Relaxed structures: Ru

The outermost plane of Ru on both faces of a (0001) film of Ru was replaced by Mo, Rh or Pd. The film has 4 atoms in its cell. They relaxed, at the in-plane lattice that an earlier step gave it.

A (0001) film of Ru, about 9 Å thick, relaxed in PBE (VASP):
4
Lattice="2.7218 0 0 -1.3609 2.3571 0 0 0 19.434" pbc="T T F"
Ru 0 1.571 6.568
Ru 1.361 0.786 8.637
Ru 0 1.571 10.797
Ru 1.361 0.786 12.866

A (0001) film of Ru, about 9 Å thick, relaxed in PBEsol (CP2K):
4
Lattice="2.7218 0 0 -1.3609 2.3571 0 0 0 19.434" pbc="T T F"
Ru 0 1.571 6.604
Ru 1.361 0.786 8.65
Ru 0 1.571 10.784
Ru 1.361 0.786 12.83

A (0001) film of Ru, about 9 Å thick, with Mo for the outermost Ru, relaxed in PBE (VASP):
4
Lattice="2.7218 0 0 -1.3609 2.3571 0 0 0 19.2981" pbc="T T F"
Mo 0 1.571 6.396
Ru 1.361 0.786 8.522
Ru 0 1.571 10.776
Mo 1.361 0.786 12.902

A (0001) film of Ru, about 9 Å thick, with Mo for the outermost Ru, relaxed in PBEsol (CP2K):
4
Lattice="2.7218 0 0 -1.3609 2.3571 0 0 0 19.2981" pbc="T T F"
Mo 0 1.571 6.434
Ru 1.361 0.786 8.537
Ru 0 1.571 10.761
Mo 1.361 0.786 12.865

A (0001) film of Ru, about 9 Å thick, with Rh for the outermost Ru, relaxed in PBE (VASP):
4
Lattice="2.7218 0 0 -1.3609 2.3571 0 0 0 19.2981" pbc="T T F"
Rh 0 1.571 6.47
Ru 1.361 0.786 8.607
Ru 0 1.571 10.691
Rh 1.361 0.786 12.828

A (0001) film of Ru, about 9 Å thick, with Rh for the outermost Ru, relaxed in PBEsol (CP2K):
4
Lattice="2.7218 0 0 -1.3609 2.3571 0 0 0 19.2981" pbc="T T F"
Rh 0 1.571 6.514
Ru 1.361 0.786 8.616
Ru 0 1.571 10.682
Rh 1.361 0.786 12.784

A (0001) film of Ru, about 9 Å thick, with Pd for the outermost Ru, relaxed in PBE (VASP):
4
Lattice="2.7218 0 0 -1.3609 2.3571 0 0 0 19.2981" pbc="T T F"
Pd 0 1.571 6.37
Ru 1.361 0.786 8.643
Ru 0 1.571 10.655
Pd 1.361 0.786 12.929

A (0001) film of Ru, about 9 Å thick, with Pd for the outermost Ru, relaxed in PBEsol (CP2K):
4
Lattice="2.7218 0 0 -1.3609 2.3571 0 0 0 19.2981" pbc="T T F"
Pd 0 1.571 6.425
Ru 1.361 0.786 8.651
Ru 0 1.571 10.647
Pd 1.361 0.786 12.873
